InVN2Cl2 (Cm)

The starting structure is that of MoS2 (R3m), with Mo replaced by equal parts of In and V and S replaced by equal parts of N and Cl in one ordered arrangement.

How was it computed?
The geometry is from PBE+D3(BJ) (GPAW, 850 eV cutoff) under symmetry constraints. Single-point runs followed with the hybrid HSE06 (VASP). Values from the machine-learned potential PET-MAD-S 1.6+D3(BJ) follow a separate relaxation.

Computing times, on virtual CPUs of a shared server
Method | k-points | One run
PBE+D3(BJ) (GPAW) | 7×6×7 | 3.4 min on 8 CPUs
r2SCAN (VASP) | 7×6×7 | not given
HSE06 (VASP) | 4×4×4 | not given
PET-MAD-S 1.6+D3(BJ) | n/a | under 1 s on 1 CPU
One run is the wall time to compute the 6-atom cell from scratch, at fixed geometry with those k-points, plus any analysis of its bands, orbitals and charges, which differs between methods.

A machine-learned potential finds that this structure, once disturbed, distorts and gains at least 10 meV per atom.

Where are the atoms?
Monoclinic, Cm (No. 8), with a = 17.032 Å, b = 3.328 Å, c = 3.968 Å, β = 90.5°
N 2a (0.9541, 0, 0.637), 2a (0.5168, 0, 0.121)
Cl 2a (0.1724, 0, 0.615), 2a (0.3461, 0, 0.124)
V 2a (0.9497, 0, 0.051)
In 2a (0.5628, 0, 0.619)

V has 2 Cl at 2.44 and 3 N at 1.65 to 2.04 Å; In has 2 Cl at 2.50 and 4 N at 2.12 to 2.49 Å.

What does the calculation predict?
Method | Band gap (eV) | Formation energy (eV/atom) | Volume per atom (Å³) | Highest TO phonon at Γ (cm⁻¹)
PBE+D3(BJ) | 1.37 | −0.566 | 18.74 | n/a
HSE06 | 2.73 | n/a | n/a | n/a
PET-MAD-S 1.6+D3(BJ) | n/a | −0.778 | 18.95 | 856

In PBE+D3(BJ) the gap is indirect; the valence edge is mainly N p and Cl p; the conduction edge is mainly V d. Local-orbital LDA in the program SIESTA disagrees on the formation energy, giving −1.030 eV/atom.

What is known of its stability?
At 0 K, local-orbital LDA in the program SIESTA finds it unstable against strain.